Relaxed structures: Ti3Ga

Biaxial strain was applied to Ti3Ga in the (0001) plane. Positive strain is tensile. The atoms and the rest of the lattice relaxed, so that the only stress is the imposed one.

Ti3Ga (P63/mmc), relaxed in PBE (VASP):
{"group": "P6_3/mmc", "cell": {"a": 5.698, "c": 4.649}, "sites": [["Ga", "2c", "1/3", "2/3", 0.25], ["Ti", "6h", 0.1699, 0.3398, 0.75]]}

Ti3Ga (P63/mmc), -1.5% biaxial strain in the (0001) plane, relaxed in PBEsol (our DFT code):
{"group": "P6_3/mmc", "cell": {"a": 5.536, "c": 4.634}, "sites": [["Ga", "2c", "1/3", "2/3", 0.25], ["Ti", "6h", 0.1702, 0.3404, 0.75]]}

Ti3Ga (P63/mmc), -1.5% biaxial strain in the (0001) plane, relaxed in r2SCAN (our DFT code):
{"group": "P6_3/mmc", "cell": {"a": 5.596, "c": 4.661}, "sites": [["Ga", "2c", "1/3", "2/3", 0.25], ["Ti", "6h", 0.1707, 0.3413, 0.75]]}

Ti3Ga (P63/mmc), -0.75% biaxial strain in the (0001) plane, relaxed in PBEsol (our DFT code):
{"group": "P6_3/mmc", "cell": {"a": 5.578, "c": 4.615}, "sites": [["Ga", "2c", "1/3", "2/3", 0.25], ["Ti", "6h", 0.1703, 0.3405, 0.75]]}

Ti3Ga (P63/mmc), -0.75% biaxial strain in the (0001) plane, relaxed in r2SCAN (our DFT code):
{"group": "P6_3/mmc", "cell": {"a": 5.638, "c": 4.642}, "sites": [["Ga", "2c", "1/3", "2/3", 0.25], ["Ti", "6h", 0.1707, 0.3414, 0.75]]}

Ti3Ga (P63/mmc), +0.75% biaxial strain in the (0001) plane, relaxed in PBEsol (our DFT code):
{"group": "P6_3/mmc", "cell": {"a": 5.662, "c": 4.575}, "sites": [["Ga", "2c", "1/3", "2/3", 0.25], ["Ti", "6h", 0.1702, 0.3405, 0.75]]}

Ti3Ga (P63/mmc), +0.75% biaxial strain in the (0001) plane, relaxed in r2SCAN (our DFT code):
{"group": "P6_3/mmc", "cell": {"a": 5.724, "c": 4.603}, "sites": [["Ga", "2c", "1/3", "2/3", 0.25], ["Ti", "6h", 0.1707, 0.3415, 0.75]]}

Ti3Ga (P63/mmc), +1.5% biaxial strain in the (0001) plane, relaxed in PBEsol (our DFT code):
{"group": "P6_3/mmc", "cell": {"a": 5.704, "c": 4.552}, "sites": [["Ga", "2c", "1/3", "2/3", 0.25], ["Ti", "6h", 0.1701, 0.3402, 0.75]]}

Ti3Ga (P63/mmc), +1.5% biaxial strain in the (0001) plane, relaxed in PBE (VASP):
{"group": "P6_3/mmc", "cell": {"a": 5.782, "c": 4.606}, "sites": [["Ga", "2c", "1/3", "2/3", 0.25], ["Ti", "6h", 0.1698, 0.3396, 0.75]]}

Ti3Ga (P63/mmc), +1.5% biaxial strain in the (0001) plane, relaxed in r2SCAN (our DFT code):
{"group": "P6_3/mmc", "cell": {"a": 5.766, "c": 4.581}, "sites": [["Ga", "2c", "1/3", "2/3", 0.25], ["Ti", "6h", 0.1706, 0.3413, 0.75]]}

Ti3Ga (P63/mmc), +1.5% biaxial strain in the (0001) plane, other dimensions held, relaxed in PBEsol (our DFT code):
{"group": "P6_3/mmc", "cell": {"a": 5.704, "c": 4.595}, "sites": [["Ga", "2c", "1/3", "2/3", 0.25], ["Ti", "6h", 0.1702, 0.3403, 0.75]]}

Ti3Ga (P63/mmc), +1.5% biaxial strain in the (0001) plane, other dimensions held, relaxed in r2SCAN (our DFT code):
{"group": "P6_3/mmc", "cell": {"a": 5.766, "c": 4.624}, "sites": [["Ga", "2c", "1/3", "2/3", 0.25], ["Ti", "6h", 0.1707, 0.3415, 0.75]]}
